Computed properties of Ag2Pd3Sn2 (R3m)

This crystal was derived from Mg2Pd3Sn2 (R3m) by replacing Mg by Ag.

How was it computed?
Structure relaxed by r2SCAN in our DFT code. Relaxed separately: the hybrid HSE06 (our DFT code) and PBEsol (our DFT code).

Computing times, on virtual CPUs of a shared AMD EPYC server
Method | k-points | One run
r2SCAN (our DFT code) | 9×9×9 | 2.5 min on 1 CPU
PBEsol (our DFT code) | 9×9×9 | 81 s on 1 CPU
OFR2 (VASP) | 9×9×9 | not given
r2SCAN+D3(BJ) (our DFT code) | 9×9×9 | 2.2 min on 1 CPU
HSE06 (our DFT code) | 7×7×7 | 2 min on 8 CPUs
One run is the wall time to compute the 7-atom cell from scratch, at fixed geometry with those k-points, plus any analysis of its bands, orbitals and charges, which differs between methods.

The resistivity is only the part that phonons cause in a perfect, ordered crystal, by the Boltzmann equation with harmonic phonons and no thermal expansion. In tests, half of 74 compounds measured 1.1 to 2 times r2SCAN's value, or 1.2 to 2.1 times PBEsol's, in part from their defects. A quarter measured more, carbides often several times as much, and a few about a third less than was computed. The mean over directions is the inverse of the mean conductivity, and is near a polycrystal's value. HSE06 tends to make a metal's bands too wide and its moments too large, so a GGA is often nearer to measurement.

Where are the atoms?
{"space_group": "R3m (No. 160, hexagonal axes)", "abc_angstrom": [4.503, 4.503, 21.896], "angles": [90, 90, 120], "sites": [["Ag", "3a", 0, 0, 0.999], ["Ag", "3a", 0, 0, 0.5116], ["Pd", "3a", 0, 0, 0.8755], ["Pd", "3a", 0, 0, 0.3829], ["Pd", "3a", 0, 0, 0.1276], ["Sn", "3a", 0, 0, 0.7504], ["Sn", "3a", 0, 0, 0.2571]]}

What does the calculation predict?
Formation energy (eV/atom): r2SCAN gives −0.327, HSE06 gives −0.452, PBEsol gives −0.356
Volume per atom (Å³): r2SCAN gives 18.31, HSE06 gives 18.36, PBEsol gives 17.86
Resistivity from phonons at 300 K (mean over directions), in μΩ cm: r2SCAN gives 10.6, PBEsol gives 10.7
Bulk modulus (GPa): PBEsol gives 128

It has no band gap in r2SCAN, and the states at the Fermi level are mainly Sn p and Pd d. It has none in HSE06 either.

What is known of its stability?
At 0 K, r2SCAN finds no imaginary vibration in a supercell of 448 atoms.